Sr6Y2V4O15 (C2)

The starting structure is that of Sr6Y2Al4O15 (C2), with Al replaced by V.

VASP relaxed the atoms and the lattice in PBE+U, with PBE PAW potentials (O, V_pv, Sr_sv, Y_sv), a 520 eV cutoff, Gaussian smearing of 0.05 eV, U = 3.25 eV on V d and 4×4×3 k-points along the computed cell's own vectors. r2SCAN was run once at that geometry, with no U, from the same starting spins. The spins are collinear and spin–orbit coupling is left out, so no moment has an orbital part. An atom's moment is the part within a sphere round it, so the atoms' moments needn't add up to the cell's. In a test, such moments on V to Ni lay typically 0.2 to 0.4 μB from measured ordered moments. In a test, a search of spin orders like the one below ended with antiparallel spins for three in four known antiferromagnets, and with parallel ones for seven in eight ferromagnets.

Computing times, on virtual CPUs of a shared Intel Xeon server
Method | k-points | Work | Runs | Total CPU time
PBE+U (VASP) | 4×4×3 | 1 cell of 27 atoms, relaxed | 9 | 19 h
r2SCAN (VASP) | 4×4×3 | 1 cell of 27 atoms, fixed geometry | 1 | 4.6 h
A total includes any relaxation, mostly from another method's geometry, and further runs for band edges, spin states, other properties or references, whose cells and meshes can differ.

The PBE+U formation energy is against the pure elements, each relaxed by the same method but with no U on V. It includes the fitted corrections of Wang et al. (2021) that the Materials Project uses: −0.687 eV for each O and −1.700 eV for each V. In a test on known compounds, such values lay typically 0.05 eV per atom from measured enthalpies, and over 0.18 in one case of ten. It doesn't show whether the crystal is stable against other compounds.

Property | Method and value
Net spin moment of the 27-atom cell | PBE+U gives 0.00 μB, r2SCAN gives 0.00 μB
Formation energy | PBE+U gives −3.034 eV/atom
Volume | PBE+U gives 15.24 Å³ per atom

In PBE+U the state given has antiparallel spins that cancel, and a gap at the computed k-points. Its spins started with sizes of 3 μB on V. The crystal was first relaxed from a start with parallel spins, and two other patterns of signs were then tried at that geometry. The lower lay 12 meV per atom of V below the first state, so it was relaxed in its turn and is the one given. The first had parallel spins, with a net moment of 8.00 μB for this cell. An order that wasn't tried may lie lower. The relaxation kept the symmetry of the atoms and their starting spins. Any distortions of under 0.02 Å were then averaged out.

The crystal is monoclinic (C2). Its 27-atom cell in JSON:
{"lattice_angstrom": [[8.6485, -2.89, 0.0496], [8.6485, 2.89, 0.0496], [-0.0417, 0.0, 8.2294]], "species": ["O", "O", "O", "O", "O", "O", "O", "O", "O", "O", "O", "O", "O", "O", "O", "V", "V", "V", "V", "Sr", "Sr", "Sr", "Sr", "Sr", "Sr", "Y", "Y"], "fractional": [[0.8531, 0.8645, 0.0201], [0.1355, 0.1469, 0.9799], [0.4871, 0.0298, 0.229], [0.9702, 0.5129, 0.771], [0.9588, 0.5195, 0.235], [0.4805, 0.0412, 0.765], [0.4257, 0.7494, 0.3002], [0.2506, 0.5743, 0.6998], [0.8703, 0.1893, 0.2642], [0.8107, 0.1297, 0.7358], [0.2554, 0.563, 0.2806], [0.437, 0.7446, 0.7194], [0.798, 0.8884, 0.4781], [0.1116, 0.202, 0.5219], [0.4931, 0.5069, 0.0], [0.8416, 0.8096, 0.2473], [0.1904, 0.1584, 0.7527], [0.5254, 0.4801, 0.2327], [0.5199, 0.4746, 0.7673], [0.6858, 0.6728, 0.5124], [0.3272, 0.3142, 0.4876], [0.6567, 0.6915, 0.9834], [0.3085, 0.3433, 0.0166], [0.0365, 0.9635, 0.0], [0.0893, 0.9107, 0.5], [0.8507, 0.8405, 0.748], [0.1595, 0.1493, 0.252]]}

Spin moments in μB, in the same order of atoms:
PBE+U: −0.01 0.01 0.00 0.00 −0.01 0.01 0.01 −0.01 0.00 0.00 −0.01 0.01 −0.01 0.01 0.00 1.86 −1.86 −1.82 1.82 0.00 0.00 0.00 0.00 0.00 0.00 0.00 0.00
r2SCAN: −0.01 0.01 0.01 −0.01 −0.01 0.01 0.00 0.00 0.00 0.00 −0.02 0.01 −0.01 0.01 0.00 1.79 −1.79 −1.72 1.72 0.00 0.00 0.00 0.00 0.00 0.00 0.00 0.00